MoRuNi2 (Pmmm)

This crystal was built from MoFePt2 (Pmmm; itself made from PtMn by substitution) by replacing Pt by Ni, then replacing Fe by Ru.

The geometry is from PBEsol (VASP, 500 eV cutoff) under symmetry constraints. Values from the machine-learned potential MACE-MPA-0 follow a separate relaxation.

Computing times, on virtual CPUs of a shared Intel Xeon server
Method | k-points | One run
PBEsol (VASP) | 15×10×4 | 1.9 min on 4 CPUs
revTPSS (VASP) | 15×10×4 | 15 min on 8 CPUs
MACE-MPA-0 | n/a | under 1 s on 1 CPU
One run is the wall time to compute the 8-atom cell from scratch, at fixed geometry with those k-points, plus any analysis of its bands, orbitals and charges, which differs between methods.

The properties listed below are for a state with no moment on Ni. The density of states is a broadened average over interpolated bands, and can be 20% or more from the value at the Fermi level itself.

data_MoRuNi2
_symmetry_space_group_name_H-M 'Pmmm'
_symmetry_Int_Tables_number 47
_cell_length_a 2.591
_cell_length_b 3.74
_cell_length_c 5.084
_cell_angle_alpha 90
_cell_angle_beta 90
_cell_angle_gamma 90
loop_
_atom_site_label
_atom_site_fract_x
_atom_site_fract_y
_atom_site_fract_z
Ru1 0 0 0
Mo1 0 0 0.5
Ni1 0.5 0.5 0.2464

Property | Method and value
Formation energy (eV/atom) | PBEsol gives 0.042, MACE-MPA-0 gives 0.056
Volume per atom (Å³) | PBEsol gives 12.32, MACE-MPA-0 gives 12.91
Bulk modulus (GPa) | MACE-MPA-0 gives 255
Density of states within 0.4 eV of E_F (states/eV per atom) | PBEsol gives 1.21

It has no band gap in PBEsol, and the states at the Fermi level are mainly Ni d and Ru d.

At 0 K, MACE-MPA-0 finds no imaginary vibration in a supercell of 64 atoms. In PBEsol it is unstable against its elements.